Relaxed structures: Hf2GaN

Hydrostatic pressure was applied to Hf2GaN. The atoms and the lattice relaxed at each pressure.

Hf2GaN (R3m), relaxed in PBEsol (our DFT code):
{"group": "R3m", "cell": {"a": 3.169, "c": 20.922}, "sites": [["Ga", "3a", 0, 0, 0.4392], ["Hf", "3a", 0, 0, 0.0001], ["Hf", "3a", 0, 0, 0.2128], ["N", "3a", 0, 0, 0.6074]]}

Hf2GaN (R3m), relaxed in optB88-vdW (VASP):
{"group": "R3m", "cell": {"a": 3.199, "c": 21.062}, "sites": [["Ga", "3a", 0, 0, 0.5609], ["Hf", "3a", 0, 0, 0.7876], ["Hf", "3a", 0, 0, 0.9998], ["N", "3a", 0, 0, 0.3923]]}

Hf2GaN (R3m), relaxed in SCAN (VASP):
{"group": "R3m", "cell": {"a": 3.166, "c": 20.881}, "sites": [["Ga", "3a", 0, 0, 0.4392], ["Hf", "3a", 0, 0, 0.0002], ["Hf", "3a", 0, 0, 0.2125], ["N", "3a", 0, 0, 0.6075]]}

Hf2GaN (R3m), relaxed in OFR2 (VASP):
{"group": "R3m", "cell": {"a": 3.17, "c": 20.885}, "sites": [["Ga", "3a", 0, 0, 0.561], ["Hf", "3a", 0, 0, 0.7876], ["Hf", "3a", 0, 0, 0.9997], ["N", "3a", 0, 0, 0.3923]]}

Hf2GaN (R3m), relaxed in HISS+SOC (our DFT code):
{"group": "R3m", "cell": {"a": 3.185, "c": 20.945}, "sites": [["Ga", "3a", 0, 0, 0.439], ["Hf", "3a", 0, 0, 0.0001], ["Hf", "3a", 0, 0, 0.2122], ["N", "3a", 0, 0, 0.6081]]}

Hf2GaN (R3m), relaxed in HSE06 (our DFT code):
{"group": "R3m", "cell": {"a": 3.195, "c": 21.036}, "sites": [["Ga", "3a", 0, 0, 0.439], ["Hf", "3a", 0, 0, 0], ["Hf", "3a", 0, 0, 0.2125], ["N", "3a", 0, 0, 0.6078]]}

Hf2GaN (R3m), at 2.5 GPa, relaxed in r2SCAN (our DFT code):
{"group": "R3m", "cell": {"a": 3.175, "c": 20.902}, "sites": [["Ga", "3a", 0, 0, 0.561], ["Hf", "3a", 0, 0, 0.7879], ["Hf", "3a", 0, 0, 0.9995], ["N", "3a", 0, 0, 0.3922]]}

Hf2GaN (R3m), at 2.5 GPa, relaxed in PBEsol (our DFT code):
{"group": "R3m", "cell": {"a": 3.155, "c": 20.816}, "sites": [["Ga", "3a", 0, 0, 0.4392], ["Hf", "3a", 0, 0, 0.0003], ["Hf", "3a", 0, 0, 0.2125], ["N", "3a", 0, 0, 0.6074]]}

Hf2GaN (R3m), at 2.5 GPa, relaxed in SCAN (VASP):
{"group": "R3m", "cell": {"a": 3.152, "c": 20.779}, "sites": [["Ga", "3a", 0, 0, 0.4392], ["Hf", "3a", 0, 0, 0.0004], ["Hf", "3a", 0, 0, 0.2123], ["N", "3a", 0, 0, 0.6075]]}

Hf2GaN (R3m), at 2.5 GPa, relaxed in OFR2 (VASP):
{"group": "R3m", "cell": {"a": 3.156, "c": 20.777}, "sites": [["Ga", "3a", 0, 0, 0.4391], ["Hf", "3a", 0, 0, 0.0005], ["Hf", "3a", 0, 0, 0.2122], ["N", "3a", 0, 0, 0.6076]]}

Hf2GaN (R3m), at 2.5 GPa, relaxed in HSE06 (our DFT code):
{"group": "R3m", "cell": {"a": 3.18, "c": 20.93}, "sites": [["Ga", "3a", 0, 0, 0.4391], ["Hf", "3a", 0, 0, 0.0002], ["Hf", "3a", 0, 0, 0.2123], ["N", "3a", 0, 0, 0.6078]]}

Hf2GaN (R3m), at 5 GPa, relaxed in r2SCAN (our DFT code):
{"group": "R3m", "cell": {"a": 3.161, "c": 20.811}, "sites": [["Ga", "3a", 0, 0, 0.4391], ["Hf", "3a", 0, 0, 0.0007], ["Hf", "3a", 0, 0, 0.2119], ["N", "3a", 0, 0, 0.6077]]}

Hf2GaN (R3m), at 5 GPa, relaxed in PBEsol (our DFT code):
{"group": "R3m", "cell": {"a": 3.14, "c": 20.719}, "sites": [["Ga", "3a", 0, 0, 0.4392], ["Hf", "3a", 0, 0, 0.0005], ["Hf", "3a", 0, 0, 0.2123], ["N", "3a", 0, 0, 0.6074]]}

Hf2GaN (R3m), at 5 GPa, relaxed in SCAN (VASP):
{"group": "R3m", "cell": {"a": 3.138, "c": 20.683}, "sites": [["Ga", "3a", 0, 0, 0.4392], ["Hf", "3a", 0, 0, 0.0006], ["Hf", "3a", 0, 0, 0.2121], ["N", "3a", 0, 0, 0.6075]]}

Hf2GaN (R3m), at 5 GPa, relaxed in OFR2 (VASP):
{"group": "R3m", "cell": {"a": 3.143, "c": 20.68}, "sites": [["Ga", "3a", 0, 0, 0.4391], ["Hf", "3a", 0, 0, 0.0007], ["Hf", "3a", 0, 0, 0.212], ["N", "3a", 0, 0, 0.6076]]}

Hf2GaN (R3m), at 5 GPa, relaxed in HSE06 (our DFT code):
{"group": "R3m", "cell": {"a": 3.165, "c": 20.831}, "sites": [["Ga", "3a", 0, 0, 0.5609], ["Hf", "3a", 0, 0, 0.7879], ["Hf", "3a", 0, 0, 0.9995], ["N", "3a", 0, 0, 0.3923]]}

Hf2GaN (R3m), at 7.5 GPa, relaxed in r2SCAN (our DFT code):
{"group": "R3m", "cell": {"a": 3.147, "c": 20.719}, "sites": [["Ga", "3a", 0, 0, 0.4391], ["Hf", "3a", 0, 0, 0.0009], ["Hf", "3a", 0, 0, 0.2117], ["N", "3a", 0, 0, 0.6077]]}

Hf2GaN (R3m), at 7.5 GPa, relaxed in PBEsol (our DFT code):
{"group": "R3m", "cell": {"a": 3.127, "c": 20.628}, "sites": [["Ga", "3a", 0, 0, 0.4392], ["Hf", "3a", 0, 0, 0.0007], ["Hf", "3a", 0, 0, 0.2121], ["N", "3a", 0, 0, 0.6073]]}

Hf2GaN (R3m), at 7.5 GPa, relaxed in SCAN (VASP):
{"group": "R3m", "cell": {"a": 3.125, "c": 20.598}, "sites": [["Ga", "3a", 0, 0, 0.5608], ["Hf", "3a", 0, 0, 0.7881], ["Hf", "3a", 0, 0, 0.9992], ["N", "3a", 0, 0, 0.3925]]}

Hf2GaN (R3m), at 7.5 GPa, relaxed in OFR2 (VASP):
{"group": "R3m", "cell": {"a": 3.13, "c": 20.59}, "sites": [["Ga", "3a", 0, 0, 0.5609], ["Hf", "3a", 0, 0, 0.7882], ["Hf", "3a", 0, 0, 0.999], ["N", "3a", 0, 0, 0.3925]]}

Hf2GaN (R3m), at 7.5 GPa, relaxed in HSE06 (our DFT code):
{"group": "R3m", "cell": {"a": 3.152, "c": 20.739}, "sites": [["Ga", "3a", 0, 0, 0.4391], ["Hf", "3a", 0, 0, 0.0007], ["Hf", "3a", 0, 0, 0.2119], ["N", "3a", 0, 0, 0.6077]]}

Hf2GaN (R3m), at 10 GPa, relaxed in r2SCAN (our DFT code):
{"group": "R3m", "cell": {"a": 3.135, "c": 20.633}, "sites": [["Ga", "3a", 0, 0, 0.4391], ["Hf", "3a", 0, 0, 0.0011], ["Hf", "3a", 0, 0, 0.2116], ["N", "3a", 0, 0, 0.6076]]}

Hf2GaN (R3m), at 10 GPa, relaxed in PBEsol (our DFT code):
{"group": "R3m", "cell": {"a": 3.114, "c": 20.543}, "sites": [["Ga", "3a", 0, 0, 0.5608], ["Hf", "3a", 0, 0, 0.7881], ["Hf", "3a", 0, 0, 0.9991], ["N", "3a", 0, 0, 0.3927]]}

Hf2GaN (R3m), at 10 GPa, relaxed in optB88-vdW (VASP):
{"group": "R3m", "cell": {"a": 3.141, "c": 20.664}, "sites": [["Ga", "3a", 0, 0, 0.5608], ["Hf", "3a", 0, 0, 0.7884], ["Hf", "3a", 0, 0, 0.9988], ["N", "3a", 0, 0, 0.3925]]}

Hf2GaN (R3m), at 10 GPa, relaxed in SCAN (VASP):
{"group": "R3m", "cell": {"a": 3.112, "c": 20.513}, "sites": [["Ga", "3a", 0, 0, 0.4392], ["Hf", "3a", 0, 0, 0.001], ["Hf", "3a", 0, 0, 0.2117], ["N", "3a", 0, 0, 0.6074]]}

Hf2GaN (R3m), at 10 GPa, relaxed in OFR2 (VASP):
{"group": "R3m", "cell": {"a": 3.118, "c": 20.506}, "sites": [["Ga", "3a", 0, 0, 0.5608], ["Hf", "3a", 0, 0, 0.7884], ["Hf", "3a", 0, 0, 0.9988], ["N", "3a", 0, 0, 0.3925]]}

Hf2GaN (R3m), at 10 GPa, relaxed in HISS+SOC (our DFT code):
{"group": "R3m", "cell": {"a": 3.132, "c": 20.584}, "sites": [["Ga", "3a", 0, 0, 0.4391], ["Hf", "3a", 0, 0, 0.0009], ["Hf", "3a", 0, 0, 0.2116], ["N", "3a", 0, 0, 0.6079]]}

Hf2GaN (R3m), at 10 GPa, relaxed in HSE06 (our DFT code):
{"group": "R3m", "cell": {"a": 3.139, "c": 20.653}, "sites": [["Ga", "3a", 0, 0, 0.5608], ["Hf", "3a", 0, 0, 0.7882], ["Hf", "3a", 0, 0, 0.9991], ["N", "3a", 0, 0, 0.3924]]}
